Relaxed structures: B2AlP2Sb

In B2AlP2Sb, one Sb atom in 4 was replaced by Si or Ge. All runs used one cell of 24 atoms, in which the atoms and the lattice relaxed.

Si substituting for Sb in B2AlP2Sb (P3m1), 1 in 4, relaxed in PBE (Quantum ESPRESSO):
{"group": "P3m1", "cell": {"a": 7.1, "c": 9.009}, "sites": [["Al", "1a", 0, 0, 0.3243], ["Al", "3d", 0.0027, 0.5013, 0.3526], ["B", "1b", "1/3", "2/3", 0.9588], ["B", "1c", "2/3", "1/3", 0.682], ["B", "3d", 0.1649, 0.3297, 0.6771], ["B", "3d", 0.3134, 0.1567, 0.9653], ["P", "1b", "1/3", "2/3", 0.7447], ["P", "1c", "2/3", "1/3", 0.4637], ["P", "3d", 0.1617, 0.3235, 0.4593], ["P", "3d", 0.3307, 0.1653, 0.7507], ["Sb", "3d", 0.5006, 0.0011, 0.0557], ["Si", "1a", 0, 0, 0.0447]]}

Ge substituting for Sb in B2AlP2Sb (P3m1), 1 in 4, relaxed in PBE (Quantum ESPRESSO):
{"group": "P3m1", "cell": {"a": 7.124, "c": 9.02}, "sites": [["Al", "1a", 0, 0, 0.3298], ["Al", "3d", 0.0026, 0.5013, 0.3525], ["B", "1b", "1/3", "2/3", 0.9593], ["B", "1c", "2/3", "1/3", 0.6802], ["B", "3d", 0.1654, 0.3308, 0.6772], ["B", "3d", 0.3192, 0.1596, 0.9637], ["Ge", "1a", 0, 0, 0.0488], ["P", "1b", "1/3", "2/3", 0.7453], ["P", "1c", "2/3", "1/3", 0.4622], ["P", "3d", 0.1627, 0.3255, 0.4596], ["P", "3d", 0.3314, 0.1657, 0.7497], ["Sb", "3d", 0.5005, 0.001, 0.0554]]}
